Relaxed structures: ZrVWC2

Biaxial strain was applied to ZrVWC2 in the (0001) plane. Positive strain is tensile. The atoms and the rest of the lattice relaxed, so that the only stress is the imposed one.

ZrVWC2 (R3m), -1.2% biaxial strain in the (0001) plane, relaxed in PBEsol (VASP):
{"group": "R3m", "cell": {"a": 3.055, "c": 21.927}, "sites": [["C", "3a", 0, 0, 0.3841], ["C", "3a", 0, 0, 0.6107], ["V", "3a", 0, 0, 0.9988], ["W", "3a", 0, 0, 0.2273], ["Zr", "3a", 0, 0, 0.7791]]}

ZrVWC2 (R3m), +1.2% biaxial strain in the (0001) plane, relaxed in PBEsol (VASP):
{"group": "R3m", "cell": {"a": 3.129, "c": 21.547}, "sites": [["C", "3a", 0, 0, 0.3846], ["C", "3a", 0, 0, 0.61], ["V", "3a", 0, 0, 0.9985], ["W", "3a", 0, 0, 0.2286], ["Zr", "3a", 0, 0, 0.7783]]}

ZrVWC2 (R3m), +2.4% biaxial strain in the (0001) plane, relaxed in PBEsol (VASP):
{"group": "R3m", "cell": {"a": 3.167, "c": 21.376}, "sites": [["C", "3a", 0, 0, 0.3848], ["C", "3a", 0, 0, 0.6096], ["V", "3a", 0, 0, 0.9984], ["W", "3a", 0, 0, 0.2293], ["Zr", "3a", 0, 0, 0.7779]]}

ZrVWC2 (R3m), +2.4% biaxial strain in the (0001) plane, other dimensions held, relaxed in PBEsol (VASP):
{"group": "R3m", "cell": {"a": 3.167, "c": 21.73}, "sites": [["C", "3a", 0, 0, 0.3847], ["C", "3a", 0, 0, 0.6096], ["V", "3a", 0, 0, 0.9985], ["W", "3a", 0, 0, 0.2296], ["Zr", "3a", 0, 0, 0.7776]]}
